Crystal record: La5Ni2Al3 (Cmcm)

The starting structure is Materials Project mp-569071.

VASP relaxed the atoms and the lattice in PBE, with PBE PAW potentials (Al, Ni_pv, La), a 520 eV cutoff, Gaussian smearing of 0.1 eV and 4×4×3 k-points along the computed cell's own vectors. The spins are collinear and spin–orbit coupling is left out, so no moment has an orbital part. An atom's moment is the part within a sphere round it, so the atoms' moments needn't add up to the cell's.

Computing times, on virtual CPUs of a shared Intel Xeon server
Method | k-points | Work | Runs | Total CPU time
PBE (VASP) | 4×4×3 | 1 cell of 20 atoms, relaxed | 5 | 8.9 h
A total includes any relaxation, mostly from another method's geometry, and further runs for band edges, spin states, other properties or references, whose cells and meshes can differ.

The PBE formation energy is against the pure elements, each relaxed by the same method, and has no fitted corrections. In a test on known compounds, such values lay typically 0.05 eV per atom from measured enthalpies, and over 0.18 in one case of ten. It doesn't show whether the crystal is stable against other compounds.

Property | Method and value
Net spin moment of the 20-atom cell | PBE gives 0.00 μB
Formation energy | PBE gives −0.403 eV/atom
Volume | PBE gives 25.62 Å³ per atom

In PBE the state given has no atom with a moment of 0.1 μB or more, and no gap or one of under 0.1 eV. Its spins started with sizes of 1.5 μB on Ni. The crystal was first relaxed from a start with parallel spins, and two other patterns of signs were then tried at that geometry. Both ended with much the same moments as the first. An order that wasn't tried may lie lower. The relaxation kept the symmetry of the atoms and their starting spins. Any distortions of under 0.02 Å were then averaged out.

The crystal is orthorhombic (Cmcm). Its 20-atom cell in JSON:
{"lattice_angstrom": [[7.1334, -3.4435, 0.0], [7.1334, 3.4435, 0.0], [0.0, 0.0, 10.4311]], "species": ["Al", "Al", "Al", "Al", "Al", "Al", "Ni", "Ni", "Ni", "Ni", "La", "La", "La", "La", "La", "La", "La", "La", "La", "La"], "fractional": [[0.3806, 0.6194, 0.75], [0.1475, 0.1475, 0.0], [0.1475, 0.1475, 0.5], [0.6194, 0.3806, 0.25], [0.8525, 0.8525, 0.0], [0.8525, 0.8525, 0.5], [0.1712, 0.8288, 0.5596], [0.1712, 0.8288, 0.9404], [0.8288, 0.1712, 0.0596], [0.8288, 0.1712, 0.4404], [0.6252, 0.6252, 0.0], [0.537, 0.0278, 0.25], [0.3748, 0.3748, 0.5], [0.3748, 0.3748, 0.0], [0.463, 0.9722, 0.75], [0.6252, 0.6252, 0.5], [0.8904, 0.1096, 0.75], [0.0278, 0.537, 0.75], [0.9722, 0.463, 0.25], [0.1096, 0.8904, 0.25]]}

Spin moments in μB, in the same order of atoms:
PBE: 0.00 0.00 0.00 0.00 0.00 0.00 0.00 0.00 0.00 0.00 0.00 0.00 0.00 0.00 0.00 0.00 0.00 0.00 0.00 0.00